Computed properties of Ir6Cu3AlIn2 (C2/m)

Ir6Cu3AlIn2 was modelled from Ni2CuAl (P4/mmm) by replacing Ni by Ag, then replacing 66.7% of the Al by In in an ordered pattern, then replacing Ag by Ir.

How was it computed?
PBEsol: plane-wave DFT, gave the structure
HSE06: hybrid DFT, at the PBEsol geometry
PET-OMat-S: machine-learned potential, relaxed for itself

Computing times, on virtual CPUs of a shared AMD EPYC server
Method | k-points | One run
PBEsol | 6×6×4 | 60 s on 1 CPU
r2SCAN | 6×6×4 | 55 s on 1 CPU
HSE06 | 6×6×4 | 2 min on 6 CPUs
PET-OMat-S | n/a | under 1 s on 1 CPU
One run is the wall time to compute the 12-atom cell from scratch, at fixed geometry with those k-points, plus any analysis of its bands, orbitals and charges, which differs between methods.

HSE06 tends to make a metal's bands too wide and its moments too large, so a GGA is often nearer to measurement. The density of states is a broadened average over interpolated bands, and can be 20% or more from the value at the Fermi level itself.

What does the calculation predict?
Property | PBEsol | HSE06 | PET-OMat-S
Formation energy (eV/atom) | 0.023 | n/a | 0.001
Volume per atom (Å³) | 14.26 | n/a | 14.85
Bulk modulus (GPa) | 226 | n/a | 188
Density of states within 0.4 eV of E_F (states/eV per atom) | 0.96 | 0.75 | n/a
Shear modulus (GPa) | 69 | n/a | 64
Debye temperature from elasticity (K) | 292 | n/a | 282

It has no band gap in PBEsol, and the states at the Fermi level are mainly Ir d. It has none in HSE06 either.

What is known of its stability?
At 0 K, PBEsol finds no imaginary vibration at the zone centre. In PBEsol it is unstable against its elements.

Where are the atoms?
The crystal is monoclinic (C2/m). Its primitive cell in fractional coordinates:
a, b, c = 5.387, 5.387, 6.673 Å; α, β, γ = 93.4°, 93.4°, 62.36°
In 0.4983 0.4983 0.0118
In 0.8351 0.8351 0.3216
Al 0.1667 0.1667 0.6667
Ir 0.6667 0.1667 0.6667
Ir 0.0009 0.4863 0.9847
Ir 0.3324 0.847 0.3486
Ir 0.4863 0.0009 0.9847
Ir 0.847 0.3324 0.3486
Ir 0.1667 0.6667 0.6667
Cu 0.9978 0.9978 0.9958
Cu 0.3355 0.3355 0.3375
Cu 0.6667 0.6667 0.6667